Crystal record: Fe3Rh2Co3Ga2 (P4mm)

The starting structure is that of CoFe (Pm-3m), with 2/5 of the Co replaced by Rh and 2/5 of the Fe replaced by Ga in one ordered arrangement.

Method
Structure relaxed by PBE in the program VASP. Also run on that structure: all-electron LDA (FLEUR). Relaxed separately: the machine-learned potential MACE-MPA-0.

Computing times, on virtual CPUs of a shared server
Method | k-points | One run
PBE (VASP) | 11×11×2 | not given
LDA (FLEUR) | 11×11×2 | 19 min on 8 CPUs
MACE-MPA-0 | n/a | under 1 s on 1 CPU
One run is the wall time to compute the 10-atom cell from scratch, at fixed geometry with those k-points, plus any analysis of its bands, orbitals and charges, which differs between methods.

The density of states is a broadened average over interpolated bands, and can be 20% or more from the value at the Fermi level itself. The spins were started parallel, and another order may lie lower.

Structure
data_Fe3Rh2Co3Ga2
_symmetry_space_group_name_H-M 'P4mm'
_symmetry_Int_Tables_number 99
_cell_length_a 2.93
_cell_length_b 2.93
_cell_length_c 14.579
_cell_angle_alpha 90
_cell_angle_beta 90
_cell_angle_gamma 90
loop_
_atom_site_label
_atom_site_fract_x
_atom_site_fract_y
_atom_site_fract_z
Fe1 0 0 0.9956
Fe2 0 0 0.1834
Fe3 0 0 0.6159
Co1 0.5 0.5 0.0914
Co2 0.5 0.5 0.705
Co3 0.5 0.5 0.9043
Ga1 0 0 0.3995
Ga2 0 0 0.8056
Rh1 0.5 0.5 0.2924
Rh2 0.5 0.5 0.5069

Stability
At 0 K, MACE-MPA-0 finds no imaginary vibration in a supercell of 40 atoms.

Properties
Property | PBE | MACE-MPA-0 | LDA
Formation energy (eV/atom) | −0.230 | −0.246 | n/a
Spin moment per atom (μB) | 1.41 | n/a | 1.35
Volume per atom (Å³) | 12.52 | 12.64 | n/a
Bulk modulus (GPa) | n/a | 192 | n/a
Density of states at E_F (states/eV per atom) | 0.53 | n/a | 0.65

It has no band gap in PBE, and the states at the Fermi level are mainly Fe d and Co d. LDA in the program GPAW has no result, as it didn't converge within the allowed steps.